Relaxed structures: InGaAl2N4

Films of InGaAl2N4 with (010) faces were cut to different thicknesses. Each has the bulk's composition, and bare surfaces. Indices refer to the conventional cell of the ordered crystal (Cm). The in-plane lattice was held at the bulk's, and all atoms relaxed.

The (010) surface of InGaAl2N4 (Cm), 4.9 Å film, relaxed in PBE (VASP):
24
Lattice="10.5851 0 0 -0.0583 5.6594 0 0 0 16.2529" pbc="T T F"
N 0.781 0.876 6.383
N 5.979 1.07 6.501
N 3.13 4.65 6.473
In 5.187 4.762 6.486
N 8.619 4.791 6.609
Al 2.539 0.68 6.721
Ga 7.809 0.799 6.715
Al 10.433 4.98 6.703
N 3.313 1.787 8.126
In 0.039 1.938 8.126
Al 5.325 1.863 8.126
N 8.495 1.994 8.126
N 6.042 3.616 8.126
Ga 2.618 3.718 8.126
Al 7.95 3.805 8.126
N 0.62 3.975 8.126
Al 2.539 0.68 9.532
Ga 7.809 0.799 9.538
Al 10.433 4.98 9.55
N 8.619 4.791 9.644
N 5.979 1.07 9.752
N 3.13 4.65 9.78
In 5.187 4.762 9.767
N 0.781 0.876 9.87

The (010) surface of InGaAl2N4 (Cm), 6.5 Å film, relaxed in PBE (VASP):
32
Lattice="10.5851 0 0 -0.0583 5.6594 0 0 0 17.8793" pbc="T T F"
N 0.766 0.84 6.389
N 3.123 4.698 6.426
N 5.995 1.059 6.495
In 5.179 4.773 6.455
Al 2.526 0.708 6.743
N 8.635 4.788 6.734
Ga 7.794 0.772 6.839
Al 10.437 4.96 6.801
Al 5.296 1.898 8.031
Ga 2.598 3.745 8.01
N 3.301 1.839 8.054
In 0.01 1.912 8.057
N 6.029 3.64 8.057
Al 7.929 3.757 8.127
N 8.474 1.946 8.206
N 0.618 3.941 8.167
N 5.939 1.111 9.712
N 3.153 4.775 9.674
N 0.765 0.81 9.823
Al 2.666 0.928 9.752
Al -0.026 4.728 9.848
In 5.273 4.741 9.823
N 8.565 4.669 9.825
Ga 7.92 0.916 9.869
Ga 2.472 3.602 11.041
N 3.372 1.958 11.145
Al 5.174 2.13 11.079
Al 7.789 3.538 11.136
In 10.501 1.943 11.424
N 0.674 3.888 11.384
N 8.444 1.868 11.453
N 6.029 3.67 11.49

The (010) surface of InGaAl2N4 (Cm), 8.1 Å film, relaxed in PBE (VASP):
40
Lattice="10.5851 0 0 -0.0583 5.6594 0 0 0 19.5058" pbc="T T F"
N 0.788 0.851 6.349
N 5.971 1.041 6.518
N 3.114 4.677 6.494
In 5.164 4.753 6.45
N 8.64 4.801 6.685
Al 2.529 0.697 6.781
Ga 7.786 0.776 6.79
Al 10.447 4.974 6.752
In 0.01 1.922 8.014
N 6.037 3.611 8.037
N 3.304 1.821 8.126
Al 5.293 1.874 8.08
N 8.471 1.973 8.147
Ga 2.588 3.737 8.096
Al 7.937 3.789 8.115
N 0.605 3.952 8.141
N 0.769 0.849 9.753
Al 2.671 0.899 9.753
Ga 7.889 0.973 9.753
N 5.892 1.104 9.753
N 3.133 4.702 9.753
In 5.278 4.68 9.753
N 8.533 4.708 9.753
Al 10.533 4.775 9.753
N 3.304 1.821 11.38
Al 5.293 1.874 11.426
N 8.471 1.973 11.358
Ga 2.588 3.737 11.41
Al 7.937 3.789 11.391
N 0.605 3.952 11.365
In 0.01 1.922 11.492
N 6.037 3.611 11.469
Al 2.529 0.697 12.724
Ga 7.786 0.776 12.716
N 8.64 4.801 12.821
Al 10.447 4.974 12.754
N 5.971 1.041 12.988
N 3.114 4.677 13.012
In 5.164 4.753 13.056
N 0.788 0.851 13.156
